Relaxed structures: Ge5Si3

One point defect at a time was put into Ge5Si3: Si vacancy (site 2 of 3); Ge interstitial. The perfect cell has 32 atoms. Its lattice was held, and the atoms relaxed.

A neutral Si vacancy (site 2 of 3) in Ge5Si3 (R3m), 32-atom cell, spin-polarized, relaxed in PBEsol (GPAW):
{"group": "R3m", "cell": {"a": 7.904, "c": 38.7}, "sites": [["Ge", "3a", 0, 0, 0.2493], ["Ge", "3a", 0, 0, 0.4901], ["Ge", "3a", 0, 0, 0.6877], ["Ge", "3a", 0, 0, 0.7516], ["Ge", "3a", 0, 0, 0.9364], ["Ge", "9b", 0.0019, 0.5009, 0.5008], ["Ge", "9b", 0.0046, 0.5023, 0.2481], ["Ge", "9b", 0.1667, 0.3334, 0.2714], ["Ge", "9b", 0.1676, 0.3352, 0.0219], ["Ge", "9b", 0.1714, 0.3427, 0.0866], ["Si", "3a", 0, 0, 0.0003], ["Si", "3a", 0, 0, 0.1872], ["Si", "9b", 0.0001, 0.5001, 0.0005], ["Si", "9b", 0.0002, 0.5001, 0.4387], ["Si", "9b", 0.0103, 0.5052, 0.1851]]}

A neutral Ge interstitial in Ge5Si3 (R3m), 32-atom cell, relaxed in PBEsol (GPAW):
33
Lattice="-7.9041 0 0 3.9521 -6.8452 0 3.9521 -2.2817 12.8999" pbc="T T T"
Si -3.945 -6.841 -0.001
Si -1.959 -3.378 0.03
Si 1.96 -3.387 0.036
Si 0 -6.806 0.071
Ge 3.954 -6.85 2.38
Ge -1.994 -3.392 2.423
Ge 1.986 -3.399 2.429
Ge -0.007 -6.778 2.461
Ge -2.022 -5.674 3.265
Ge 2.015 -5.684 3.263
Ge -0.003 -2.273 3.256
Ge -3.957 -2.229 3.267
Si -0.012 -2.226 5.649
Si -2.055 -5.69 5.671
Si 2.028 -5.68 5.67
Si -3.953 -2.269 5.66
Ge -0.027 -4.543 6.259
Ge -1.976 -7.973 6.439
Ge 1.964 -7.962 6.453
Ge -3.958 -4.499 6.57
Si -1.272 -5.284 8.398
Ge 1.3 -5.247 8.412
Si 5.839 -7.847 8.838
Si 2.066 -7.939 8.861
Si 3.967 -4.283 9.018
Ge 3.934 -6.643 9.687
Ge -1.814 -3.351 9.707
Ge 1.878 -3.255 9.718
Ge 0.005 -7.057 9.786
Ge 3.951 -6.823 12.143
Ge 0.002 -6.811 12.222
Ge -1.945 -3.394 12.155
Ge 1.954 -3.379 12.158
